Relaxed structures: MgPb7S8

The amount of Ga in MgPb7S8 was varied, by putting it in place of one Pb atom (site 3 of 5) in cells of 32 and 16 atoms. In each cell the atoms and the lattice relaxed.

Ga substituting for Pb (site 3 of 5) in MgPb7S8 (P2/m), 7.14% Ga, relaxed in PBEsol (GPAW):
{"group": "C2/m", "cell": {"a": 14.222, "b": 8.152, "c": 14.08, "beta": 109.36}, "sites": [["Ga", "2c", 0, 0, 0.5], ["Mg", "4e", 0.25, 0.25, 0], ["Pb", "2a", 0, 0, 0], ["Pb", "2b", 0, 0.5, 0], ["Pb", "2d", 0, 0.5, 0.5], ["Pb", "4f", 0.25, 0.25, 0.5], ["Pb", "4i", 0.2475, 0.5, 0.7501], ["Pb", "4i", 0.2487, 0, 0.7546], ["Pb", "8j", 0.0041, 0.247, 0.7538], ["S", "4i", 0.1148, 0, 0.3784], ["S", "4i", 0.122, 0.5, 0.3708], ["S", "4i", 0.1395, 0, 0.8903], ["S", "4i", 0.142, 0.5, 0.8898], ["S", "8j", 0.1169, 0.2364, 0.6204], ["S", "8j", 0.1354, 0.2473, 0.1165]]}

Ga substituting for Pb (site 3 of 5) in MgPb7S8 (P2/m), 7.14% Ga, relaxed in rev-vdW-DF2 (CP2K):
{"group": "C2/m", "cell": {"a": 14.525, "b": 8.325, "c": 14.386, "beta": 109.3}, "sites": [["Ga", "2c", 0, 0, 0.5], ["Mg", "4e", 0.25, 0.25, 0], ["Pb", "2a", 0, 0, 0], ["Pb", "2b", 0, 0.5, 0], ["Pb", "2d", 0, 0.5, 0.5], ["Pb", "4f", 0.25, 0.25, 0.5], ["Pb", "4i", 0.2486, 0.5, 0.7524], ["Pb", "4i", 0.2491, 0, 0.7556], ["Pb", "8j", 0.0048, 0.2472, 0.7541], ["S", "4i", 0.1156, 0, 0.3769], ["S", "4i", 0.1217, 0.5, 0.3707], ["S", "4i", 0.1404, 0, 0.8911], ["S", "4i", 0.1429, 0.5, 0.8911], ["S", "8j", 0.118, 0.2393, 0.6223], ["S", "8j", 0.1369, 0.2479, 0.1141]]}

Ga substituting for Pb (site 3 of 5) in MgPb7S8 (P2/m), 14.3% Ga, relaxed in PBEsol (GPAW):
16
Lattice="0 -4.0497 0 -7.0653 0 0.0299 2.4119 0 -13.1576" pbc="T T T"
S -2.127 0 -11.678
S 1.019 -2.025 -11.584
Pb -3.437 -2.025 -9.876
Pb 0.013 0 -9.81
S -4.487 0 -8.133
S -1.321 -2.025 -8.031
Pb 1.206 -2.025 -6.579
Ga -2.327 0 -6.564
S -3.332 -2.025 -5.097
S -0.166 0 -4.994
Pb -1.217 -2.025 -3.252
Pb -4.666 0 -3.318
S -5.672 -2.025 -1.544
S -2.526 0 -1.45
Mg -3.533 -2.025 0.015
Pb 0 0 0
